Relaxed structures: Hf2Sn2PtSe10

Sheets with different numbers of layers were taken from layered Hf2Sn2PtSe10, stacked as in the bulk. Each sheet stands free in vacuum, and its atoms and in-plane lattice relaxed.

Hf2Sn2PtSe10 (Cm), relaxed in rVV10:
{"group": "Cm", "cell": {"a": 23.632, "b": 3.846, "c": 8.817, "beta": 104.91}, "sites": [["Hf", "2a", 0.0953, 0.5, 0.8058], ["Hf", "2a", 0.1919, 0, 0.5979], ["Pt", "2a", 0.0031, 0, 0.9911], ["Se", "2a", 0.0207, 0.5, 0.1922], ["Se", "2a", 0.0776, 0, 0.5748], ["Se", "2a", 0.1173, 0, 0.0235], ["Se", "2a", 0.1802, 0.5, 0.3757], ["Se", "2a", 0.2133, 0.5, 0.8211], ["Se", "2a", 0.2855, 0, 0.1746], ["Se", "2a", 0.313, 0, 0.6357], ["Se", "2a", 0.3937, 0.5, 0.9733], ["Se", "2a", 0.422, 0.5, 0.4374], ["Se", "2a", 0.4808, 0, 0.7827], ["Sn", "2a", 0.3012, 0.5, 0.4096], ["Sn", "2a", 0.4046, 0, 0.2045]]}

A sheet of Hf2Sn2PtSe10 (Cm), 1 layer, relaxed in r2SCAN+rVV10:
15
Lattice="16.1994 -0.0048 0 -0.4385 3.7484 0 0 0 16.3745" pbc="T T F"
Se 8.566 1.002 6.543
Se 5.053 2.491 6.583
Se 11.665 3.264 6.599
Se 1.908 0.223 6.677
Se 15.023 1.757 6.666
Hf 9.5 3.011 8.044
Pt 15.666 3.732 8.145
Sn 6.404 0.749 8.183
Hf 12.927 1.512 8.228
Sn 2.921 2.242 8.172
Se 0.609 1.971 9.53
Se 10.664 1.248 9.668
Se 7.304 2.754 9.694
Se 4.191 0.49 9.773
Se 13.684 3.501 9.793

A sheet of Hf2Sn2PtSe10 (Cm), 1 layer, relaxed in rVV10:
15
Lattice="16.4756 -0.0061 0 -0.4463 3.8149 0 0 0 16.3745" pbc="T T F"
Se 8.737 1.022 6.485
Se 5.135 2.534 6.549
Se 15.252 1.784 6.648
Se 11.894 3.325 6.564
Se 1.92 0.225 6.66
Hf 9.687 3.067 7.984
Sn 6.525 0.763 8.191
Hf 13.139 1.537 8.247
Sn 2.968 2.281 8.191
Pt 15.912 3.795 8.16
Se 0.6 2.004 9.58
Se 10.829 1.267 9.662
Se 7.483 2.809 9.706
Se 4.27 0.5 9.828
Se 13.882 3.558 9.84

A sheet of Hf2Sn2PtSe10 (Cm), 2 layers, relaxed in r2SCAN+rVV10:
30
Lattice="16.2078 -0.0052 0 -0.4388 3.7513 0 0 0 22.4886" pbc="T T F"
Se 8.534 0.998 6.431
Se 4.989 2.485 6.542
Se 11.657 3.265 6.517
Se 1.892 0.221 6.708
Se 15.029 1.758 6.661
Hf 9.475 3.01 7.929
Sn 6.389 0.747 8.095
Hf 12.894 1.508 8.168
Sn 2.895 2.24 8.2
Pt 15.648 3.732 8.156
Se 10.612 1.241 9.571
Se 0.571 1.968 9.556
Se 7.298 2.755 9.594
Se 13.618 3.494 9.746
Se 4.221 0.494 9.766
Se 2.041 0.239 12.761
Se 8.107 0.948 12.781
Se 14.779 1.729 12.795
Se 5.003 2.487 12.758
Se 11.29 3.222 12.757
Pt 6.089 0.712 14.242
Hf 2.928 2.244 14.344
Sn 9.111 2.967 14.284
Hf 15.7 3.738 14.302
Sn 12.599 1.474 14.392
Se 6.793 2.696 15.627
Se 4.126 0.483 15.904
Se 10.35 1.211 15.913
Se 0.705 1.984 15.885
Se 13.483 3.479 15.921

A sheet of Hf2Sn2PtSe10 (Cm), 2 layers, relaxed in rVV10:
30
Lattice="16.5072 -0.006 0 -0.4471 3.8218 0 0 0 22.4886" pbc="T T F"
Se 8.727 1.021 6.409
Se 11.908 3.33 6.502
Se 5.083 2.532 6.566
Se 15.308 1.791 6.688
Se 1.927 0.225 6.76
Hf 9.689 3.07 7.899
Sn 6.538 0.765 8.146
Hf 13.136 1.537 8.2
Pt 15.931 3.801 8.229
Sn 2.957 2.283 8.287
Se 10.81 1.265 9.59
Se 7.51 2.816 9.647
Se 0.567 2.003 9.668
Se 13.825 3.554 9.815
Se 4.335 0.507 9.881
Se 2.069 0.242 12.695
Se 8.222 0.962 12.693
Se 15.078 1.764 12.741
Se 5.049 2.528 12.666
Se 11.496 3.282 12.677
Pt 6.165 0.721 14.187
Sn 9.259 3.02 14.236
Hf 2.97 2.285 14.305
Hf 16 3.809 14.263
Sn 12.829 1.501 14.363
Se 6.883 2.742 15.606
Se 4.162 0.487 15.888
Se 10.52 1.231 15.909
Se 0.713 2.02 15.871
Se 13.755 3.546 15.916
